Relaxed structures: Ti2Ir2In

One point defect at a time was put into Ti2Ir2In: Ir vacancy; In-on-Ir antisite. The perfect cell has 40 atoms. Its lattice was held, and the atoms relaxed.

Ti2Ir2In (P4/mbm), relaxed in r2SCAN+SOC:
{"group": "P4/mbm", "cell": {"a": 7.478, "c": 2.956}, "sites": [["In", "2b", 0, 0, 0.5], ["Ir", "4h", 0.1338, 0.3662, 0.5], ["Ti", "4g", 0.1592, 0.6592, 0]]}

A neutral Ir vacancy in Ti2Ir2In (P4/mbm), 40-atom cell, relaxed in r2SCAN:
{"group": "Imm2", "cell": {"a": 10.565, "b": 11.856, "c": 10.565}, "sites": [["In", "4c", 0.2487, 0.5, 0.7497], ["In", "4c", 0.2492, 0.5, 0.2493], ["In", "8e", 0.2499, 0.2505, 0.7495], ["Ir", "2a", 0, 0, 0.1325], ["Ir", "2a", 0, 0, 0.8637], ["Ir", "2b", 0, 0.5, 0.8789], ["Ir", "4c", 0.132, 0.5, 0.4951], ["Ir", "4c", 0.1364, 0, 0.5021], ["Ir", "4d", 0, 0.2439, 0.1343], ["Ir", "4d", 0, 0.2505, 0.8673], ["Ir", "8e", 0.1338, 0.2503, 0.499], ["Ti", "4d", 0, 0.1222, 0.3428], ["Ti", "4d", 0, 0.1246, 0.6581], ["Ti", "4d", 0, 0.3692, 0.3366], ["Ti", "4d", 0, 0.3754, 0.6584], ["Ti", "8e", 0.1549, 0.3724, 0.0072], ["Ti", "8e", 0.1609, 0.1237, 0.9954]]}

A neutral Ir vacancy in Ti2Ir2In (P4/mbm), 40-atom cell, relaxed in PBEsol:
{"group": "Imm2", "cell": {"a": 10.503, "b": 11.776, "c": 10.503}, "sites": [["In", "4c", 0.2486, 0.5, 0.249], ["In", "4c", 0.2488, 0.5, 0.7501], ["In", "8e", 0.2496, 0.2506, 0.7498], ["Ir", "2a", 0, 0, 0.1312], ["Ir", "2a", 0, 0, 0.8638], ["Ir", "2b", 0, 0.5, 0.8792], ["Ir", "4c", 0.1313, 0.5, 0.4954], ["Ir", "4c", 0.1358, 0, 0.5017], ["Ir", "4d", 0, 0.2424, 0.1335], ["Ir", "4d", 0, 0.2508, 0.868], ["Ir", "8e", 0.1332, 0.2503, 0.4989], ["Ti", "4d", 0, 0.1227, 0.3419], ["Ti", "4d", 0, 0.1248, 0.6589], ["Ti", "4d", 0, 0.3708, 0.333], ["Ti", "4d", 0, 0.3754, 0.6596], ["Ti", "8e", 0.1554, 0.3729, 0.009], ["Ti", "8e", 0.1623, 0.1238, 0.9947]]}

A neutral Ir vacancy in Ti2Ir2In (P4/mbm), 40-atom cell, relaxed in r2SCAN+SOC:
{"group": "Imm2", "cell": {"a": 10.575, "b": 11.825, "c": 10.575}, "sites": [["In", "4c", 0.2484, 0.5, 0.7498], ["In", "4c", 0.2498, 0.5, 0.2496], ["In", "8e", 0.2499, 0.2506, 0.7495], ["Ir", "2a", 0, 0, 0.1324], ["Ir", "2a", 0, 0, 0.8642], ["Ir", "2b", 0, 0.5, 0.8782], ["Ir", "4c", 0.1318, 0.5, 0.4946], ["Ir", "4c", 0.1363, 0, 0.5023], ["Ir", "4d", 0, 0.244, 0.1341], ["Ir", "4d", 0, 0.2504, 0.8675], ["Ir", "8e", 0.1336, 0.2502, 0.4989], ["Ti", "4d", 0, 0.1221, 0.3427], ["Ti", "4d", 0, 0.1247, 0.6582], ["Ti", "4d", 0, 0.3689, 0.336], ["Ti", "4d", 0, 0.3754, 0.658], ["Ti", "8e", 0.1547, 0.3725, 0.0071], ["Ti", "8e", 0.161, 0.1238, 0.996]]}

A neutral In-on-Ir antisite in Ti2Ir2In (P4/mbm), 40-atom cell, relaxed in r2SCAN:
{"group": "Imm2", "cell": {"a": 10.565, "b": 11.856, "c": 10.565}, "sites": [["In", "2b", 0, 0.5, 0.1341], ["In", "4c", 0.2433, 0, 0.7539], ["In", "4c", 0.249, 0, 0.2491], ["In", "8e", 0.2469, 0.2513, 0.2479], ["Ir", "2a", 0, 0, 0.1358], ["Ir", "2a", 0, 0, 0.8696], ["Ir", "2b", 0, 0.5, 0.8707], ["Ir", "4c", 0.1334, 0.5, 0.5021], ["Ir", "4c", 0.1335, 0, 0.5012], ["Ir", "4d", 0, 0.2472, 0.8666], ["Ir", "4d", 0, 0.2514, 0.1326], ["Ir", "8e", 0.1327, 0.2509, 0.5018], ["Ti", "4d", 0, 0.1234, 0.3412], ["Ti", "4d", 0, 0.1256, 0.6609], ["Ti", "4d", 0, 0.3698, 0.3503], ["Ti", "4d", 0, 0.3762, 0.6636], ["Ti", "8e", 0.1598, 0.1239, 0.0021], ["Ti", "8e", 0.1673, 0.3692, 0.9849]]}

A neutral In-on-Ir antisite in Ti2Ir2In (P4/mbm), 40-atom cell, relaxed in PBEsol:
{"group": "Imm2", "cell": {"a": 10.503, "b": 11.776, "c": 10.503}, "sites": [["In", "2b", 0, 0.5, 0.1336], ["In", "4c", 0.2435, 0, 0.7539], ["In", "4c", 0.2491, 0, 0.2491], ["In", "8e", 0.2471, 0.2513, 0.248], ["Ir", "2a", 0, 0, 0.1348], ["Ir", "2a", 0, 0, 0.87], ["Ir", "2b", 0, 0.5, 0.8711], ["Ir", "4c", 0.1327, 0.5, 0.5019], ["Ir", "4c", 0.1329, 0, 0.5012], ["Ir", "4d", 0, 0.2473, 0.8674], ["Ir", "4d", 0, 0.2507, 0.132], ["Ir", "8e", 0.1321, 0.2509, 0.5018], ["Ti", "4d", 0, 0.1234, 0.3402], ["Ti", "4d", 0, 0.1255, 0.662], ["Ti", "4d", 0, 0.3699, 0.3485], ["Ti", "4d", 0, 0.3761, 0.6644], ["Ti", "8e", 0.161, 0.124, 0.0018], ["Ti", "8e", 0.168, 0.3694, 0.9859]]}

A neutral In-on-Ir antisite in Ti2Ir2In (P4/mbm), 40-atom cell, relaxed in r2SCAN+SOC:
{"group": "Imm2", "cell": {"a": 10.575, "b": 11.825, "c": 10.575}, "sites": [["In", "2b", 0, 0.5, 0.134], ["In", "4c", 0.2431, 0, 0.754], ["In", "4c", 0.249, 0, 0.249], ["In", "8e", 0.2468, 0.2512, 0.2478], ["Ir", "2a", 0, 0, 0.1355], ["Ir", "2a", 0, 0, 0.8698], ["Ir", "2b", 0, 0.5, 0.8708], ["Ir", "4c", 0.1332, 0, 0.5012], ["Ir", "4c", 0.1332, 0.5, 0.5021], ["Ir", "4d", 0, 0.2473, 0.8668], ["Ir", "4d", 0, 0.2516, 0.1324], ["Ir", "8e", 0.1325, 0.2508, 0.5018], ["Ti", "4d", 0, 0.1234, 0.341], ["Ti", "4d", 0, 0.1256, 0.661], ["Ti", "4d", 0, 0.3699, 0.3502], ["Ti", "4d", 0, 0.3761, 0.6637], ["Ti", "8e", 0.1598, 0.124, 0.0022], ["Ti", "8e", 0.1674, 0.3693, 0.9848]]}
